Relaxed structures: CoCu4Al7

Hydrostatic pressure was applied to CoCu4Al7. The atoms and the lattice relaxed at each pressure.

CoCu4Al7 (Cmm2), unstable to distortion according to a learned potential, relaxed in LDA (CP2K):
{"group": "Cmm2", "cell": {"a": 4.608, "b": 8.27, "c": 8.442}, "sites": [["Al", "2a", 0, 0, 0.1028], ["Al", "2a", 0, 0, 0.4333], ["Al", "2b", 0, 0.5, 0.8898], ["Al", "4e", 0, 0.1611, 0.7349], ["Al", "4e", 0, 0.3425, 0.2518], ["Co", "2b", 0, 0.5, 0.6177], ["Cu", "4c", 0.25, 0.25, 0.495], ["Cu", "4c", 0.25, 0.25, 0.9964]]}

CoCu4Al7 (Cmm2), at 4 GPa, relaxed in r2SCAN (VASP):
{"group": "Cmm2", "cell": {"a": 4.604, "b": 8.27, "c": 8.414}, "sites": [["Al", "2a", 0, 0, 0.1023], ["Al", "2a", 0, 0, 0.4305], ["Al", "2b", 0, 0.5, 0.8913], ["Al", "4e", 0, 0.1609, 0.7359], ["Al", "4e", 0, 0.342, 0.2514], ["Co", "2b", 0, 0.5, 0.6174], ["Cu", "4c", 0.25, 0.25, 0.4951], ["Cu", "4c", 0.25, 0.25, 0.9968]]}

CoCu4Al7 (Cmm2), at 4 GPa, relaxed in PBEsol (Quantum ESPRESSO):
{"group": "Cmm2", "cell": {"a": 4.604, "b": 8.281, "c": 8.4}, "sites": [["Al", "2a", 0, 0, 0.102], ["Al", "2a", 0, 0, 0.4302], ["Al", "2b", 0, 0.5, 0.8904], ["Al", "4e", 0, 0.1601, 0.7364], ["Al", "4e", 0, 0.3428, 0.2522], ["Co", "2b", 0, 0.5, 0.6148], ["Cu", "4c", 0.25, 0.25, 0.4958], ["Cu", "4c", 0.25, 0.25, 0.9968]]}

CoCu4Al7 (Cmm2), at 4 GPa, relaxed in LDA (CP2K):
{"group": "Cmm2", "cell": {"a": 4.568, "b": 8.19, "c": 8.343}, "sites": [["Al", "2a", 0, 0, 0.1031], ["Al", "2a", 0, 0, 0.4312], ["Al", "2b", 0, 0.5, 0.8905], ["Al", "4e", 0, 0.1606, 0.7357], ["Al", "4e", 0, 0.3427, 0.2517], ["Co", "2b", 0, 0.5, 0.617], ["Cu", "4c", 0.25, 0.25, 0.4951], ["Cu", "4c", 0.25, 0.25, 0.9966]]}

CoCu4Al7 (Cmm2), at 8 GPa, relaxed in r2SCAN (VASP):
{"group": "Cmm2", "cell": {"a": 4.568, "b": 8.205, "c": 8.321}, "sites": [["Al", "2a", 0, 0, 0.1022], ["Al", "2a", 0, 0, 0.4291], ["Al", "2b", 0, 0.5, 0.8916], ["Al", "4e", 0, 0.1604, 0.7367], ["Al", "4e", 0, 0.3423, 0.2515], ["Co", "2b", 0, 0.5, 0.616], ["Cu", "4c", 0.25, 0.25, 0.4953], ["Cu", "4c", 0.25, 0.25, 0.997]]}

CoCu4Al7 (Cmm2), at 8 GPa, relaxed in PBEsol (Quantum ESPRESSO):
{"group": "Cmm2", "cell": {"a": 4.566, "b": 8.208, "c": 8.308}, "sites": [["Al", "2a", 0, 0, 0.1022], ["Al", "2a", 0, 0, 0.4289], ["Al", "2b", 0, 0.5, 0.8907], ["Al", "4e", 0, 0.1597, 0.7371], ["Al", "4e", 0, 0.3431, 0.2521], ["Co", "2b", 0, 0.5, 0.6137], ["Cu", "4c", 0.25, 0.25, 0.4959], ["Cu", "4c", 0.25, 0.25, 0.9971]]}

CoCu4Al7 (Cmm2), at 8 GPa, relaxed in LDA (CP2K):
{"group": "Cmm2", "cell": {"a": 4.533, "b": 8.122, "c": 8.255}, "sites": [["Al", "2a", 0, 0, 0.1032], ["Al", "2a", 0, 0, 0.4297], ["Al", "2b", 0, 0.5, 0.8908], ["Al", "4e", 0, 0.1602, 0.7364], ["Al", "4e", 0, 0.343, 0.2517], ["Co", "2b", 0, 0.5, 0.6158], ["Cu", "4c", 0.25, 0.25, 0.4953], ["Cu", "4c", 0.25, 0.25, 0.9968]]}

CoCu4Al7 (Cmm2), at 16 GPa, relaxed in r2SCAN (VASP):
{"group": "Cmm2", "cell": {"a": 4.508, "b": 8.092, "c": 8.167}, "sites": [["Al", "2a", 0, 0, 0.1018], ["Al", "2a", 0, 0, 0.4272], ["Al", "2b", 0, 0.5, 0.8922], ["Al", "4e", 0, 0.1596, 0.7379], ["Al", "4e", 0, 0.343, 0.2515], ["Co", "2b", 0, 0.5, 0.614], ["Cu", "4c", 0.25, 0.25, 0.4957], ["Cu", "4c", 0.25, 0.25, 0.9972]]}

CoCu4Al7 (Cmm2), at 16 GPa, relaxed in PBEsol (Quantum ESPRESSO):
{"group": "Cmm2", "cell": {"a": 4.505, "b": 8.09, "c": 8.158}, "sites": [["Al", "2a", 0, 0, 0.1021], ["Al", "2a", 0, 0, 0.427], ["Al", "2b", 0, 0.5, 0.8914], ["Al", "4e", 0, 0.1591, 0.7382], ["Al", "4e", 0, 0.3436, 0.252], ["Co", "2b", 0, 0.5, 0.6121], ["Cu", "4c", 0.25, 0.25, 0.4962], ["Cu", "4c", 0.25, 0.25, 0.9973]]}

CoCu4Al7 (Cmm2), at 16 GPa, relaxed in LDA (CP2K):
{"group": "Cmm2", "cell": {"a": 4.474, "b": 8.005, "c": 8.108}, "sites": [["Al", "2a", 0, 0, 0.1032], ["Al", "2a", 0, 0, 0.4275], ["Al", "2b", 0, 0.5, 0.8916], ["Al", "4e", 0, 0.1596, 0.7374], ["Al", "4e", 0, 0.3435, 0.2517], ["Co", "2b", 0, 0.5, 0.6146], ["Cu", "4c", 0.25, 0.25, 0.4955], ["Cu", "4c", 0.25, 0.25, 0.9971]]}
